Relaxed structures: Cu

In pure Cu, one Cu atom in 27 was replaced by Co, Ni or Pd. All runs used one cell of 27 atoms, in which the atoms and the lattice relaxed.

Co substituting for Cu in Cu (Fm-3m), 1 in 27, spin-polarized, relaxed in PBE (GPAW):
{"group": "Fm-3m", "cell": {"a": 10.893}, "sites": [["Co", "4a", 0, 0, 0], ["Cu", "24e", 0, 0, 0.3333], ["Cu", "32f", 0.1666, 0.1666, 0.3334], ["Cu", "48h", 0, 0.1658, 0.1658]]}

Ni substituting for Cu in Cu (Fm-3m), 1 in 27, relaxed in PBE (GPAW):
{"group": "Fm-3m", "cell": {"a": 10.891}, "sites": [["Cu", "24e", 0, 0, 0.3333], ["Cu", "32f", 0.1666, 0.1666, 0.3334], ["Cu", "48h", 0, 0.1659, 0.1659], ["Ni", "4a", 0, 0, 0]]}

Pd substituting for Cu in Cu (Fm-3m), 1 in 27, relaxed in PBE (GPAW):
{"group": "Fm-3m", "cell": {"a": 10.95}, "sites": [["Cu", "24e", 0, 0, 0.3333], ["Cu", "32f", 0.1666, 0.1666, 0.3334], ["Cu", "48h", 0, 0.1685, 0.1685], ["Pd", "4a", 0, 0, 0]]}
